Computed properties of Ta2HfSi6 (C222)

Ta2HfSi6 was built from Ta2NbSi6 (C222; itself made from TaSi2 by substitution) by replacing Nb by Hf.

We optimised the atoms and lattice with plane-wave PBEsol in VASP, keeping the symmetry. For comparison we relaxed it with the machine-learned potential PET-OMat-S and PBE (GPAW).

Computing times, on virtual CPUs of a shared server
Method | k-points | One run
PBEsol (VASP) | 7×7×5 | not given
PBE (GPAW) | 7×7×5 | 3.2 min on 2 CPUs
r2SCAN+rVV10 (VASP) | 7×7×5 | not given
PET-OMat-S | n/a | under 1 s on 1 CPU
One run is the wall time to compute the 9-atom cell from scratch, at fixed geometry with those k-points, plus any analysis of its bands, orbitals and charges, which differs between methods.

The density of states is a broadened average over interpolated bands, and can be 20% or more from the value at the Fermi level itself.

The crystal is orthorhombic (C222). Its primitive cell in fractional coordinates:
a, b, c = 4.798, 4.798, 6.637 Å; α, β, γ = 90°, 90°, 119.69°
Si 0.3227 0.1594 0.6636
Si 0.1594 0.3227 0.3364
Si 0.1569 0.8431 0
Si 0.6773 0.8406 0.6636
Si 0.8406 0.6773 0.3364
Si 0.8431 0.1569 0
Hf 0.5 0.5 0
Ta 0.5 0 0.3325
Ta 0 0.5 0.6675

Property | PBEsol | PET-OMat-S | PBE
Formation energy (eV/atom) | −0.598 | −0.453 | −0.490
Volume per atom (Å³) | 14.75 | 15.19 | 15.18
Bulk modulus (GPa) | n/a | 167 | n/a
Density of states at E_F (states/eV per atom) | 0.21 | n/a | 0.22

It has no band gap in PBEsol.

At 0 K, PET-OMat-S finds no imaginary vibration in a supercell of 72 atoms.